Crystal record: CdCoC2S6 (R-3)

CdCoC2S6 was derived from CdZnC2S6 (R-3; itself made from ZnCO3 by substitution) by replacing Zn by Co.

The geometry is from PBE (VASP, 520 eV cutoff) under symmetry constraints. Values from the machine-learned potential PET-OMat-S follow a separate relaxation.

Computing times, on virtual CPUs of a shared server
Method | k-points | One run
PBE (VASP) | 6×6×6 | 4.4 min on 4 CPUs
PET-OMat-S | n/a | under 1 s on 1 CPU
One run is the wall time to compute the 10-atom cell from scratch, at fixed geometry with those k-points, plus any analysis of its bands, orbitals and charges, which differs between methods.

The density of states is a broadened average over interpolated bands, and can be 20% or more from the value at the Fermi level itself. The formation energy's elemental references include diamond-cubic C and the S8 molecule. The spins were started parallel, and another order may lie lower.

The crystal is trigonal (R-3). Its primitive cell in POSCAR format:
CdCoC2S6
1.0
2.849 1.6449 6.1732
-2.849 1.6449 6.1732
0 -3.2898 6.1732
C S Co Cd
2 6 1 1
Direct
0.261 0.261 0.261
0.739 0.739 0.739
0.9778 0.5752 0.2208
0.5752 0.2208 0.9778
0.7792 0.0222 0.4248
0.0222 0.4248 0.7792
0.4248 0.7792 0.0222
0.2208 0.9778 0.5752
0 0 0
0.5 0.5 0.5

At 0 K, PET-OMat-S finds no imaginary vibration in a supercell of 80 atoms. In PBE it is unstable against its elements.

Formation energy (eV/atom): PBE gives 0.077, PET-OMat-S gives 0.095
Spin moment per atom (μB): PBE gives 0.10
Volume per atom (Å³): PBE gives 17.36, PET-OMat-S gives 17.29
Bulk modulus (GPa): PET-OMat-S gives 57
Density of states at E_F (states/eV per atom): PBE gives 0.40

It has no band gap in PBE, and the states at the Fermi level are mainly Co d and S p.